Crystal record: VWSi (P-62m)

VWSi was modelled from ZrRuSi (P-62m) by replacing Ru by W, then replacing Zr by V.

Structure relaxed by r2SCAN in the program VASP. Also run on that structure: PBE (GPAW). Relaxed separately: PBEsol (VASP) and the machine-learned potential PET-OMat-S.

Computing times, on virtual CPUs of a shared server
Method | k-points | One run
r2SCAN (VASP) | 5×5×9 | not given
r2SCAN (GPAW) | 5×5×9 | 2.3 min on 6 CPUs
PBEsol (VASP) | 5×5×9 | not given
PBE (GPAW) | 5×5×9 | 1.8 min on 2 CPUs
LAK (VASP) | 5×5×9 | not given
PET-OMat-S | n/a | under 1 s on 1 CPU
One run is the wall time to compute the 9-atom cell from scratch, at fixed geometry with those k-points, plus any analysis of its bands, orbitals and charges, which differs between methods.

The density of states is a broadened average over interpolated bands, and can be 20% or more from the value at the Fermi level itself.

Property | r2SCAN | PBEsol | PET-OMat-S | PBE
Formation energy (eV/atom) | −0.285 | −0.310 | −0.277 | n/a
Volume per atom (Å³) | 14.05 | 13.88 | 14.24 | n/a
Bulk modulus (GPa) | n/a | n/a | 216 | n/a
Density of states within 0.4 eV of E_F (states/eV per atom) | 0.52 | 0.60 | n/a | 0.60

It has no band gap in r2SCAN, and the states at the Fermi level are mainly V d and W d.

At 0 K, PET-OMat-S finds no imaginary vibration in a supercell of 18 atoms.

data_VWSi
_symmetry_space_group_name_H-M 'P-62m'
_symmetry_Int_Tables_number 189
_cell_length_a 6.812
_cell_length_b 6.812
_cell_length_c 3.146
_cell_angle_alpha 90
_cell_angle_beta 90
_cell_angle_gamma 120
loop_
_atom_site_label
_atom_site_fract_x
_atom_site_fract_y
_atom_site_fract_z
Si1 0 0 0.5
Si2 0.3333 0.6667 0
V1 0 0.6011 0.5
W1 0 0.2673 0